Relaxed structures: Cd4SeSTe2

Biaxial strain was applied to Cd4SeSTe2 in the (001) plane. Positive strain is tensile. Indices refer to the conventional cell of the ordered crystal (Pm). On the hexagonal axes of the simpler crystal in which S and Se aren't told apart, (001) is of the type {10-10}. The atoms and the rest of the lattice relaxed, so that the only stress is the imposed one.

Cd4SeSTe2 (Pm), relaxed in r2SCAN (VASP):
{"group": "Pm", "cell": {"a": 7.271, "b": 4.441, "c": 7.696, "beta": 90.02}, "sites": [["Cd", "1a", 0.0133, 0, 0.3328], ["Cd", "1a", 0.4808, 0, 0.9911], ["Cd", "1b", 0.0295, 0.5, 0.834], ["Cd", "1b", 0.4796, 0.5, 0.5088], ["S", "1b", 0.3802, 0.5, 0.8346], ["Se", "1a", 0.3782, 0, 0.3318], ["Te", "1a", 0.8719, 0, 0.9964], ["Te", "1b", 0.8699, 0.5, 0.5038]]}

Cd4SeSTe2 (Pm), -2.4% biaxial strain in the (001) plane, relaxed in r2SCAN (VASP):
{"group": "Pm", "cell": {"a": 7.096, "b": 4.335, "c": 7.899, "beta": 90.31}, "sites": [["Cd", "1a", 0.012, 0, 0.6651], ["Cd", "1a", 0.4777, 0, 0.0128], ["Cd", "1b", 0.0269, 0.5, 0.1643], ["Cd", "1b", 0.4754, 0.5, 0.4944], ["S", "1b", 0.3834, 0.5, 0.1738], ["Se", "1a", 0.3826, 0, 0.6769], ["Te", "1a", 0.8737, 0, 0.9929], ["Te", "1b", 0.8718, 0.5, 0.4864]]}

Cd4SeSTe2 (Pm), -1.2% biaxial strain in the (001) plane, relaxed in r2SCAN (VASP):
{"group": "Pm", "cell": {"a": 7.183, "b": 4.388, "c": 7.796, "beta": 90.14}, "sites": [["Cd", "1a", 0.0127, 0, 0.6663], ["Cd", "1a", 0.4792, 0, 0.0108], ["Cd", "1b", 0.0283, 0.5, 0.1652], ["Cd", "1b", 0.4776, 0.5, 0.4927], ["S", "1b", 0.3818, 0.5, 0.1695], ["Se", "1a", 0.3803, 0, 0.6725], ["Te", "1a", 0.8727, 0, 0.9983], ["Te", "1b", 0.8709, 0.5, 0.4913]]}

Cd4SeSTe2 (Pm), +1.2% biaxial strain in the (001) plane, relaxed in r2SCAN (VASP):
{"group": "Pm", "cell": {"a": 7.357, "b": 4.494, "c": 7.599, "beta": 90.16}, "sites": [["Cd", "1a", 0.0137, 0, 0.3319], ["Cd", "1a", 0.4822, 0, 0.993], ["Cd", "1b", 0.0309, 0.5, 0.8334], ["Cd", "1b", 0.4814, 0.5, 0.5102], ["S", "1b", 0.3789, 0.5, 0.8385], ["Se", "1a", 0.3761, 0, 0.3359], ["Te", "1a", 0.8711, 0, 0.9912], ["Te", "1b", 0.869, 0.5, 0.4992]]}

Cd4SeSTe2 (Pm), +2.4% biaxial strain in the (001) plane, relaxed in r2SCAN (VASP):
{"group": "Pm", "cell": {"a": 7.445, "b": 4.548, "c": 7.506, "beta": 90.28}, "sites": [["Cd", "1a", 0.0143, 0, 0.3318], ["Cd", "1a", 0.4836, 0, 0.9941], ["Cd", "1b", 0.0319, 0.5, 0.8333], ["Cd", "1b", 0.4831, 0.5, 0.511], ["S", "1b", 0.3776, 0.5, 0.8418], ["Se", "1a", 0.3744, 0, 0.3395], ["Te", "1a", 0.8704, 0, 0.9867], ["Te", "1b", 0.8682, 0.5, 0.495]]}

Cd4SeSTe2 (Pm), +2.4% biaxial strain in the (001) plane, other dimensions held, relaxed in r2SCAN (VASP):
{"group": "Pm", "cell": {"a": 7.445, "b": 4.548, "c": 7.696, "beta": 90.02}, "sites": [["Cd", "1a", 0.0133, 0, 0.3325], ["Cd", "1a", 0.4827, 0, 0.9926], ["Cd", "1b", 0.03, 0.5, 0.8335], ["Cd", "1b", 0.4818, 0.5, 0.5096], ["S", "1b", 0.378, 0.5, 0.8374], ["Se", "1a", 0.3755, 0, 0.3355], ["Te", "1a", 0.8722, 0, 0.9924], ["Te", "1b", 0.8699, 0.5, 0.4999]]}
